Crystal record: CsPuCO5 (P63/mmc)

CsPuCO5 was built from KPuCO5 (P63/mmc) by replacing K by Cs.

Our DFT code relaxed the cell in PBEsol, with our DFT code's soft PAW datasets, plane waves to 420 eV, Gaussian smearing of 0.02 eV. That geometry also served for the hybrid HSE06 (VASP).

Computing times, on virtual CPUs of a shared AMD EPYC server
Method | k-points | One run
PBEsol (our DFT code) | 6×6×3 | 84 s on 1 CPU
r2SCAN (our DFT code) | 6×6×3 | 2.2 min on 1 CPU
mBEEF (VASP) | 6×6×3 | not given
HISS (our DFT code) | 3×3×2 | 38 s on 16 CPUs
HSE06 (VASP) | 3×3×2 | not given
One run is the wall time to compute the 16-atom cell from scratch, at fixed geometry with those k-points, plus any analysis of its bands, orbitals and charges, which differs between methods.

The formation energy's elemental references include diamond-cubic C. In compounds of U, Np and Pu the orbital moment opposes the spin and is usually the larger, so a spin moment doesn't compare with a measured moment. Spin-orbit coupling is left out of the properties listed below, though it is strong in a 5f shell. Spin-orbit coupling splits 5f bands by about 1 eV, so the gaps, masses and densities of states of a method without it are rough. Energies that count from Pu use its fcc form with parallel spins, and not the stable α phase. PBEsol: Without a Hubbard U, the 5f levels lie too near the Fermi level, and PBEsol's volumes for magnetic 5f compounds are typically 4 to 5% below the measured ones. HSE06: A partly filled 5f shell can settle in one of several states, which need not be the lowest, nor the same in every cell. Bulk CsPuCO5 was computed with parallel spins. At its relaxed geometry under PBEsol, one antiparallel start ends within 15 meV per magnetic atom, so the true order is left open.

The crystal is hexagonal (P63/mmc). Its primitive cell in fractional coordinates:
a, b, c = 5.069, 5.069, 12.004 Å; α, β, γ = 90°, 90°, 120°
C 0.3333 0.6667 0.75
C 0.6667 0.3333 0.25
O 0.6667 0.3333 0.9007
O 0.8132 0.1868 0.25
O 0.1868 0.8132 0.75
O 0.3735 0.1868 0.25
O 0.6667 0.3333 0.5993
O 0.3333 0.6667 0.4007
O 0.6265 0.8132 0.75
O 0.8132 0.6265 0.25
O 0.3333 0.6667 0.0993
O 0.1868 0.3735 0.75
Cs 0 0 0.5
Cs 0 0 0
Pu 0.6667 0.3333 0.75
Pu 0.3333 0.6667 0.25

Method | Band gap (eV) | Formation energy (eV/atom) | Spin moment per atom (μB) | Volume per atom (Å³)
PBEsol | 0.70 | −2.360 | 0.38 | 16.69
HSE06 | 4.45 | n/a | 0.38 | n/a

In PBEsol the valence edge is mainly Pu f; the conduction edge is mainly Pu f. The hybrid HISS in our DFT code disagrees on the band gap, giving 6.04 eV. The machine-learned potential MACE-MPA-0 disagrees on the volume per atom, giving 18.24 Å³.

At 0 K, PBEsol finds no imaginary vibration at the zone centre.